LuGa3C3 (Cc)

This crystal was modelled from Sc4C3 (I-43d) by replacing 25% of the Sc by Lu in an ordered pattern, then replacing Sc by Ga.

Method
We optimised the atoms and lattice with plane-wave r2SCAN in our DFT code, keeping the symmetry. We then ran the hybrid HSE06 (our DFT code) on the result. For comparison we relaxed it with PBEsol (our DFT code).

Computing times, on virtual CPUs of a shared AMD EPYC server
Method | k-points | One run
r2SCAN (our DFT code) | 6×6×6 | 3.5 min on 2 CPUs
r2SCAN (VASP) | 6×6×6 | not given
PBEsol (our DFT code) | 6×6×6 | 2.6 min on 1 CPU
TASK (VASP) | 6×6×6 | not given
r2SCAN+SOC (our DFT code) | 6×6×6 | 3.8 min on 4 CPUs
HSE06 (our DFT code) | 6×6×6 | 3.3 min on 8 CPUs
One run is the wall time to compute the 14-atom cell from scratch, at fixed geometry with those k-points, plus any analysis of its bands, orbitals and charges, which differs between methods.

An atom moved by 0.9 Å as the cell relaxed, so its bonds may not be those that it was built with. The cell's proportions changed by 31% as it relaxed. The formation energy's elemental references include diamond-cubic C.

Structure
The crystal is monoclinic (Cc). Its primitive cell in POSCAR format:
LuGa3C3
1.0
-4.2665 3.1778 3.2879
4.1453 -3.2941 3.2941
4.3878 3.4042 -3.4042
C Ga Lu
6 6 2
Direct
0.4805 0.7435 0.7362
0.5195 0.763 0.2557
0.0811 0.8696 0.2661
0.9189 0.2884 0.1849
0.2037 0.0778 0.8694
0.7963 0.3741 0.6656
0.0564 0.5545 0.0446
0.0275 0.4634 0.5272
0.5005 0.9791 0.5067
0.9725 0.9359 0.4997
0.4995 0.9786 0.0062
0.9436 0.9981 0.9882
0.4304 0.4522 0.4398
0.5696 0.5218 0.0094

Properties
Property | Method and value
Band gap (eV) | r2SCAN gives 0.56, HSE06 gives 0.96, PBEsol gives 0.38
Formation energy (eV/atom) | r2SCAN gives 0.189, PBEsol gives 0.289
Volume per atom (Å³) | r2SCAN gives 13.19, PBEsol gives 12.96
Harmonic-mean electron mass (m_e) | r2SCAN gives 0.589, HSE06 gives 0.574, PBEsol gives 0.534

In r2SCAN the gap is indirect; the conduction edge is mainly Ga p, Lu d and C p.

Stability
At 0 K, the machine-learned potential SevenNet-l3i5 finds no imaginary vibration at the zone centre. In r2SCAN it is unstable against its elements.